Relaxed structures: SrAgO2

In SrAgO2, every Sr atom was replaced by Ca or Ba. Each began in the structure of SrAgO2, and the atoms and the lattice relaxed within its symmetry.

SrAgO2 (C2/m), relaxed in PBEsol (our DFT code):
{"group": "C2/m", "cell": {"a": 7.165, "b": 9.461, "c": 3.567, "beta": 90.63}, "sites": [["Ag", "2a", 0, 0, 0], ["Ag", "2b", 0, 0.5, 0], ["O", "4g", 0, 0.217, 0], ["O", "4i", 0.2499, 0.5, 0.7186], ["Sr", "4f", 0.25, 0.25, 0.5]]}

SrAgO2 (C2/m), relaxed in LDA (Quantum ESPRESSO):
{"group": "C2/m", "cell": {"a": 7.094, "b": 9.343, "c": 3.515, "beta": 90.52}, "sites": [["Ag", "2a", 0, 0, 0], ["Ag", "2b", 0, 0.5, 0], ["O", "4g", 0, 0.2184, 0], ["O", "4i", 0.25, 0, 0.2839], ["Sr", "4f", 0.25, 0.25, 0.5]]}

SrAgO2 (C2/m), relaxed in BEEF-vdW (VASP):
{"group": "C2/m", "cell": {"a": 7.318, "b": 9.709, "c": 3.66, "beta": 90.91}, "sites": [["Ag", "2a", 0, 0, 0], ["Ag", "2b", 0, 0.5, 0], ["O", "4g", 0, 0.2184, 0], ["O", "4i", 0.2496, 0.5, 0.706], ["Sr", "4f", 0.25, 0.25, 0.5]]}

SrAgO2 (C2/m), relaxed in r2SCANh (our DFT code):
{"group": "C2/m", "cell": {"a": 7.202, "b": 9.516, "c": 3.579, "beta": 90.83}, "sites": [["Ag", "2a", 0, 0, 0], ["Ag", "2b", 0, 0.5, 0], ["O", "4g", 0, 0.2144, 0], ["O", "4i", 0.2472, 0, 0.282], ["Sr", "4f", 0.25, 0.25, 0.5]]}

CaAgO2 (C2/m), relaxed in LDA (Quantum ESPRESSO):
{"group": "C2/m", "cell": {"a": 6.699, "b": 9.043, "c": 3.335, "beta": 91.1}, "sites": [["Ag", "2a", 0, 0, 0], ["Ag", "2b", 0, 0.5, 0], ["Ca", "4f", 0.25, 0.25, 0.5], ["O", "4g", 0, 0.2314, 0], ["O", "4i", 0.2485, 0.5, 0.6348]]}

CaAgO2 (C2/m), relaxed in BEEF-vdW (VASP):
{"group": "C2/m", "cell": {"a": 6.94, "b": 9.363, "c": 3.47, "beta": 91.52}, "sites": [["Ag", "2a", 0, 0, 0], ["Ag", "2b", 0, 0.5, 0], ["Ca", "4f", 0.25, 0.25, 0.5], ["O", "4g", 0, 0.2316, 0], ["O", "4i", 0.2483, 0.5, 0.6322]]}

CaAgO2 (C2/m), relaxed in r2SCAN (our DFT code):
{"group": "C2/m", "cell": {"a": 6.823, "b": 9.207, "c": 3.404, "beta": 91.45}, "sites": [["Ag", "2a", 0, 0, 0], ["Ag", "2b", 0, 0.5, 0], ["Ca", "4f", 0.25, 0.25, 0.5], ["O", "4g", 0, 0.2287, 0], ["O", "4i", 0.25, 0, 0.3625]]}

CaAgO2 (C2/m), relaxed in r2SCANh (our DFT code):
{"group": "C2/m", "cell": {"a": 6.807, "b": 9.219, "c": 3.4, "beta": 91.62}, "sites": [["Ag", "2a", 0, 0, 0], ["Ag", "2b", 0, 0.5, 0], ["Ca", "4f", 0.25, 0.25, 0.5], ["O", "4g", 0, 0.2241, 0], ["O", "4i", 0.2475, 0, 0.3584]]}

BaAgO2 (started in P4/mmm), relaxed in BEEF-vdW (VASP):
{"group": "P2/m", "cell": {"a": 3.705, "b": 4.358, "c": 4.357, "beta": 90.01}, "sites": [["Ag", "1a", 0, 0, 0], ["Ba", "1h", 0.5, 0.5, 0.5], ["O", "1b", 0, 0.5, 0], ["O", "1c", 0, 0, 0.5]]}

BaAgO2 (started in P4/mmm), relaxed in r2SCANh (our DFT code):
{"group": "P2/m", "cell": {"a": 3.664, "b": 4.263, "c": 4.262, "beta": 90.01}, "sites": [["Ag", "1a", 0, 0, 0], ["Ba", "1h", 0.5, 0.5, 0.5], ["O", "1b", 0, 0.5, 0], ["O", "1c", 0, 0, 0.5]]}

BaAgO2 (C2/m), held on the lattice of SrAgO2, relaxed in PBEsol (our DFT code):
{"group": "C2/m", "cell": {"a": 7.165, "b": 9.461, "c": 3.567, "beta": 90.63}, "sites": [["Ag", "2a", 0, 0, 0], ["Ag", "2b", 0, 0.5, 0], ["Ba", "4f", 0.25, 0.25, 0.5], ["O", "4g", 0, 0.2103, 0], ["O", "4i", 0.2495, 0.5, 0.753]]}

BaAgO2 (C2/m), held on the lattice of SrAgO2, relaxed in BEEF-vdW (VASP):
{"group": "C2/m", "cell": {"a": 7.318, "b": 9.709, "c": 3.66, "beta": 90.91}, "sites": [["Ag", "2a", 0, 0, 0], ["Ag", "2b", 0, 0.5, 0], ["Ba", "4f", 0.25, 0.25, 0.5], ["O", "4g", 0, 0.2109, 0], ["O", "4i", 0.2493, 0.5, 0.7413]]}

BaAgO2 (C2/m), held on the lattice of SrAgO2, relaxed in r2SCAN (our DFT code):
{"group": "C2/m", "cell": {"a": 7.231, "b": 9.51, "c": 3.587, "beta": 90.76}, "sites": [["Ag", "2a", 0, 0, 0], ["Ag", "2b", 0, 0.5, 0], ["Ba", "4f", 0.25, 0.25, 0.5], ["O", "4g", 0, 0.21, 0], ["O", "4i", 0.2496, 0, 0.2431]]}

BaAgO2 (C2/m), held on the lattice of SrAgO2, relaxed in r2SCANh (our DFT code):
{"group": "C2/m", "cell": {"a": 7.2, "b": 9.517, "c": 3.58, "beta": 90.83}, "sites": [["Ag", "2a", 0, 0, 0], ["Ag", "2b", 0, 0.5, 0], ["Ba", "4f", 0.25, 0.25, 0.5], ["O", "4g", 0, 0.2082, 0], ["O", "4i", 0.2487, 0, 0.2448]]}

BaAgO2 (C2/m), held on the lattice of SrAgO2, relaxed in HSE06 (VASP):
{"group": "C2/m", "cell": {"a": 7.2, "b": 9.573, "c": 3.606, "beta": 90.94}, "sites": [["Ag", "2a", 0, 0, 0], ["Ag", "2b", 0, 0.5, 0], ["Ba", "4f", 0.25, 0.25, 0.5], ["O", "4g", 0, 0.2069, 0], ["O", "4i", 0.2482, 0, 0.2479]]}
